BaSbO3 (R-3)

This crystal was built from BaBiO3 (R-3) by replacing Bi by Sb.

VASP relaxed the cell in HSE06, with PBE PAW potentials (O, Sb_GW, Ba_sv_GW), a 520 eV cutoff, Gaussian smearing of 0.1 eV, 25% exact exchange screened at 0.2 1/Å, and energies, forces and stresses corrected to twice the k-points along each axis by r2SCAN's change. A copy was also relaxed with r2SCAN (VASP) and the machine-learned potential SevenNet-0.

Computing times, on virtual CPUs of a shared Intel Xeon server
Method | k-points | One run
HSE06 (VASP) | 3×3×3 | 6.8 min on 8 CPUs
r2SCAN (VASP) | 7×7×7 | 3.8 min on 4 CPUs
rSCAN (VASP) | 7×7×7 | 7.7 min on 2 CPUs
rMS-RPBEl (VASP) | 7×7×7 | 3.3 min on 4 CPUs
N12-SX (VASP) | 3×3×3 | 6.9 min on 6 CPUs
G0W0@r2SCAN (VASP) | 4×4×4 | 42 min on 16 CPUs
evGW0@r2SCAN (VASP) | 2×2×2 | 7.3 min on 16 CPUs
SevenNet-0 | n/a | under 1 s on 1 CPU
One run is the wall time to compute the 10-atom cell from scratch, at fixed geometry with those k-points, plus any analysis of its bands, orbitals and charges, which differs between methods. Semilocal runs correct the energies, forces and stresses of HSE06 (VASP) and N12-SX (VASP) for a coarse k-mesh, and a single run's time leaves them out.

Spin-orbit coupling is left out of the properties listed below, though the crystal holds Sb. The HSE06 k-mesh is coarse, which can put its gap about 0.05 eV off.

The crystal is trigonal (R-3). Its primitive cell in POSCAR format:
BaSbO3
1.0
2.996 1.7297 4.8715
-2.996 1.7297 4.8715
0 -3.4595 4.8715
O Ba Sb
6 2 2
Direct
0.765 0.2059 0.2662
0.235 0.7941 0.7338
0.2662 0.765 0.2059
0.7338 0.235 0.7941
0.2059 0.2662 0.765
0.7941 0.7338 0.235
0.2497 0.2497 0.2497
0.7503 0.7503 0.7503
0 0 0
0.5 0.5 0.5

Method | Band gap (eV) | Formation energy (eV/atom) | Volume per atom (Å³) | Bulk modulus (GPa)
HSE06 | 1.55 | −2.072 | 15.15 | n/a
r2SCAN | 0.93 | −2.272 | 15.21 | n/a
SevenNet-0 | n/a | −2.068 | 15.71 | 128

In HSE06 the gap is indirect. The self-consistent evGW0@r2SCAN in the program VASP gives a band gap of 1.68 eV. Local-orbital vdW-DF-C09 in the program SIESTA disagrees on the band gap, giving 0.40 eV.

At 0 K, local-orbital vdW-DF-C09 in the program SIESTA finds no imaginary vibration at the zone centre, though SevenNet-0 finds a vibration that is very soft or unstable.